Ba2Ca2LiMg3Zn4 (Pm)

This crystal was built from BaCaMg2Zn2 (Amm2; itself made from CaMg2 by substitution) by replacing 25% of the Mg by Li in an ordered pattern.

Method
PBE: plane-wave DFT (VASP), gave the structure
SevenNet-0: machine-learned potential, relaxed for itself

Computing times, on virtual CPUs of a shared server
Method | k-points | One run
PBE (VASP) | 4×6×6 | 3.4 min on 8 CPUs
SevenNet-0 | n/a | under 1 s on 1 CPU
One run is the wall time to compute the 12-atom cell from scratch, at fixed geometry with those k-points, plus any analysis of its bands, orbitals and charges, which differs between methods.

The density of states is a broadened average over interpolated bands, and can be 20% or more from the value at the Fermi level itself.

Structure
The crystal is monoclinic (Pm). Its primitive cell in POSCAR format:
Ba2Ca2LiMg3Zn4
1.0
0 0 9.7191
2.9182 -5.4231 0
6.0174 -0.0333 0
Li Mg Ca Zn Ba
1 3 2 4 2
Direct
0 0.6924 0.1682
0.5 0.823 0.3049
0.5 0.3086 0.8298
0 0.1693 0.6806
0.3115 0.3185 0.333
0.6885 0.3185 0.333
0.5 0.8353 0.8255
0 0.1651 0.1739
0.7538 0.012 0.0015
0.2462 0.012 0.0015
0.8 0.6726 0.674
0.2 0.6726 0.674

Stability
At 0 K, SevenNet-0 finds no imaginary vibration in a supercell of 48 atoms.

Properties
Property | Method and value
Formation energy (eV/atom) | PBE gives −0.121, SevenNet-0 gives −0.153
Volume per atom (Å³) | PBE gives 26.35, SevenNet-0 gives 26.85
Bulk modulus (GPa) | SevenNet-0 gives 25
Density of states within 0.4 eV of E_F (states/eV per atom) | PBE gives 0.65

It has no band gap in PBE.